Relaxed structures: ZrPt2Se6

In ZrPt2Se6, one Zr atom in 4 was replaced by V, Hf or Ta. All runs used one cell of 36 atoms, in which the atoms and the lattice relaxed.

V substituting for Zr in ZrPt2Se6 (P-3m1), 1 in 4, spin-polarized, relaxed in r2SCAN+D3(BJ) (VASP):
{"group": "P-3m1", "cell": {"a": 7.455, "c": 16.368}, "sites": [["Pt", "2c", 0, 0, 0.3443], ["Pt", "6i", 0.0002, 0.5001, 0.3441], ["Se", "2d", "1/3", "2/3", 0.2642], ["Se", "2d", "1/3", "2/3", 0.5775], ["Se", "2d", "1/3", "2/3", 0.9023], ["Se", "6i", 0.161, 0.322, 0.0939], ["Se", "6i", 0.1665, 0.3329, 0.7354], ["Se", "6i", 0.1667, 0.3334, 0.4228], ["V", "1a", 0, 0, 0], ["Zr", "3e", 0, 0.5, 0]]}

V substituting for Zr in ZrPt2Se6 (P-3m1), 1 in 4, spin-polarized, relaxed in rev-vdW-DF2 (VASP):
{"group": "P-3m1", "cell": {"a": 7.497, "c": 16.16}, "sites": [["Pt", "2c", 0, 0, 0.3448], ["Pt", "6i", 0.0004, 0.5002, 0.3444], ["Se", "2d", "1/3", "2/3", 0.2626], ["Se", "2d", "1/3", "2/3", 0.5754], ["Se", "2d", "1/3", "2/3", 0.9003], ["Se", "6i", 0.1603, 0.3205, 0.0956], ["Se", "6i", 0.1663, 0.3326, 0.7369], ["Se", "6i", 0.1668, 0.3335, 0.4251], ["V", "1a", 0, 0, 0], ["Zr", "3e", 0, 0.5, 0]]}

Hf substituting for Zr in ZrPt2Se6 (P-3m1), 1 in 4, relaxed in r2SCAN+D3(BJ) (VASP):
{"group": "P-3m1", "cell": {"a": 7.469, "c": 16.774}, "sites": [["Hf", "1a", 0, 0, 0], ["Pt", "2c", 0, 0, 0.3456], ["Pt", "6i", 0, 0.5, 0.3456], ["Se", "2d", "1/3", "2/3", 0.2681], ["Se", "2d", "1/3", "2/3", 0.5778], ["Se", "2d", "1/3", "2/3", 0.9049], ["Se", "6i", 0.1651, 0.3302, 0.0944], ["Se", "6i", 0.1667, 0.3333, 0.4222], ["Se", "6i", 0.1667, 0.3334, 0.7319], ["Zr", "3e", 0, 0.5, 0]]}

Hf substituting for Zr in ZrPt2Se6 (P-3m1), 1 in 4, relaxed in rev-vdW-DF2 (VASP):
{"group": "P-3m1", "cell": {"a": 7.517, "c": 16.395}, "sites": [["Hf", "1a", 0, 0, 0], ["Pt", "2c", 0, 0, 0.3469], ["Pt", "6i", 0, 0.5, 0.3469], ["Se", "2d", "1/3", "2/3", 0.2668], ["Se", "2d", "1/3", "2/3", 0.5742], ["Se", "2d", "1/3", "2/3", 0.9019], ["Se", "6i", 0.1653, 0.3305, 0.0975], ["Se", "6i", 0.1666, 0.3333, 0.4258], ["Se", "6i", 0.1667, 0.3334, 0.7332], ["Zr", "3e", 0, 0.5, 0]]}

Ta substituting for Zr in ZrPt2Se6 (P-3m1), 1 in 4, relaxed in r2SCAN+D3(BJ) (VASP):
{"group": "P-3m1", "cell": {"a": 7.423, "c": 16.896}, "sites": [["Pt", "2c", 0, 0, 0.3443], ["Pt", "6i", 0.0001, 0.5, 0.344], ["Se", "2d", "1/3", "2/3", 0.2663], ["Se", "2d", "1/3", "2/3", 0.5792], ["Se", "2d", "1/3", "2/3", 0.9049], ["Se", "6i", 0.1614, 0.3228, 0.0937], ["Se", "6i", 0.1665, 0.3329, 0.7335], ["Se", "6i", 0.1668, 0.3335, 0.4211], ["Ta", "1a", 0, 0, 0], ["Zr", "3e", 0, 0.5, 0]]}

Ta substituting for Zr in ZrPt2Se6 (P-3m1), 1 in 4, relaxed in rev-vdW-DF2 (VASP):
{"group": "P-3m1", "cell": {"a": 7.474, "c": 16.495}, "sites": [["Pt", "2c", 0, 0, 0.3462], ["Pt", "6i", 0.0001, 0.5001, 0.3458], ["Se", "2d", "1/3", "2/3", 0.2655], ["Se", "2d", "1/3", "2/3", 0.575], ["Se", "2d", "1/3", "2/3", 0.9019], ["Se", "6i", 0.1616, 0.3231, 0.0968], ["Se", "6i", 0.1664, 0.3328, 0.7343], ["Se", "6i", 0.1668, 0.3335, 0.4253], ["Ta", "1a", 0, 0, 0], ["Zr", "3e", 0, 0.5, 0]]}
